Relaxed structures: Pb2Y2ZnW2O12

Biaxial strain was applied to Pb2Y2ZnW2O12 in the (0001) plane. Positive strain is tensile. The atoms and the rest of the lattice relaxed, so that the only stress is the imposed one.

Pb2Y2ZnW2O12 (R-3), relaxed in r2SCAN (VASP):
{"group": "R-3", "cell": {"a": 5.599, "c": 26.564}, "sites": [["O", "18f", 0.0018, 0.4336, 0.1171], ["O", "18f", 0.0376, 0.4226, 0.2974], ["Pb", "6c", 0, 0, 0.1436], ["W", "6c", 0, 0, 0.4168], ["Y", "6c", 0, 0, 0.2933], ["Zn", "3a", 0, 0, 0]]}

Pb2Y2ZnW2O12 (R-3), -0.5% biaxial strain in the (0001) plane, relaxed in r2SCAN (VASP):
{"group": "R-3", "cell": {"a": 5.571, "c": 26.689}, "sites": [["O", "18f", 0.0008, 0.4336, 0.117], ["O", "18f", 0.0365, 0.4224, 0.2973], ["Pb", "6c", 0, 0, 0.1435], ["W", "6c", 0, 0, 0.4168], ["Y", "6c", 0, 0, 0.2932], ["Zn", "3a", 0, 0, 0]]}

Pb2Y2ZnW2O12 (R-3), -0.5% biaxial strain in the (0001) plane, relaxed in PBEsol (VASP):
{"group": "R-3", "cell": {"a": 5.552, "c": 26.504}, "sites": [["O", "18f", 0.0008, 0.4323, 0.8829], ["O", "18f", 0.0371, 0.6157, 0.2976], ["Pb", "6c", 0, 0, 0.1437], ["W", "6c", 0, 0, 0.4166], ["Y", "6c", 0, 0, 0.2931], ["Zn", "3a", 0, 0, 0]]}

Pb2Y2ZnW2O12 (R-3), +0.5% biaxial strain in the (0001) plane, relaxed in r2SCAN (VASP):
{"group": "R-3", "cell": {"a": 5.627, "c": 26.445}, "sites": [["O", "18f", 0.0029, 0.5694, 0.1172], ["O", "18f", 0.0387, 0.6158, 0.2975], ["Pb", "6c", 0, 0, 0.1436], ["W", "6c", 0, 0, 0.4169], ["Y", "6c", 0, 0, 0.2934], ["Zn", "3a", 0, 0, 0]]}

Pb2Y2ZnW2O12 (R-3), +0.5% biaxial strain in the (0001) plane, relaxed in PBEsol (VASP):
{"group": "R-3", "cell": {"a": 5.608, "c": 26.256}, "sites": [["O", "18f", 0.0012, 0.57, 0.1172], ["O", "18f", 0.0393, 0.6175, 0.2979], ["Pb", "6c", 0, 0, 0.1437], ["W", "6c", 0, 0, 0.4168], ["Y", "6c", 0, 0, 0.2933], ["Zn", "3a", 0, 0, 0]]}

Pb2Y2ZnW2O12 (R-3), +1% biaxial strain in the (0001) plane, relaxed in r2SCAN (VASP):
{"group": "R-3", "cell": {"a": 5.655, "c": 26.329}, "sites": [["O", "18f", 0.0039, 0.4334, 0.1173], ["O", "18f", 0.0398, 0.4232, 0.2976], ["Pb", "6c", 0, 0, 0.1437], ["W", "6c", 0, 0, 0.417], ["Y", "6c", 0, 0, 0.2935], ["Zn", "3a", 0, 0, 0]]}

Pb2Y2ZnW2O12 (R-3), +1% biaxial strain in the (0001) plane, relaxed in PBEsol (VASP):
{"group": "R-3", "cell": {"a": 5.635, "c": 26.13}, "sites": [["O", "18f", 0.0022, 0.571, 0.1174], ["O", "18f", 0.0403, 0.6182, 0.298], ["Pb", "6c", 0, 0, 0.1438], ["W", "6c", 0, 0, 0.4169], ["Y", "6c", 0, 0, 0.2934], ["Zn", "3a", 0, 0, 0]]}

Pb2Y2ZnW2O12 (R-3), +1% biaxial strain in the (0001) plane, other dimensions held, relaxed in r2SCAN (VASP):
{"group": "R-3", "cell": {"a": 5.655, "c": 26.563}, "sites": [["O", "18f", 0.0048, 0.4325, 0.1168], ["O", "18f", 0.04, 0.423, 0.2977], ["Pb", "6c", 0, 0, 0.1444], ["W", "6c", 0, 0, 0.4168], ["Y", "6c", 0, 0, 0.2941], ["Zn", "3a", 0, 0, 0]]}

Pb2Y2ZnW2O12 (R-3), +1% biaxial strain in the (0001) plane, other dimensions held, relaxed in PBEsol (VASP):
{"group": "R-3", "cell": {"a": 5.635, "c": 26.377}, "sites": [["O", "18f", 0.0033, 0.5732, 0.1169], ["O", "18f", 0.0406, 0.6187, 0.2981], ["Pb", "6c", 0, 0, 0.1446], ["W", "6c", 0, 0, 0.4165], ["Y", "6c", 0, 0, 0.294], ["Zn", "3a", 0, 0, 0]]}
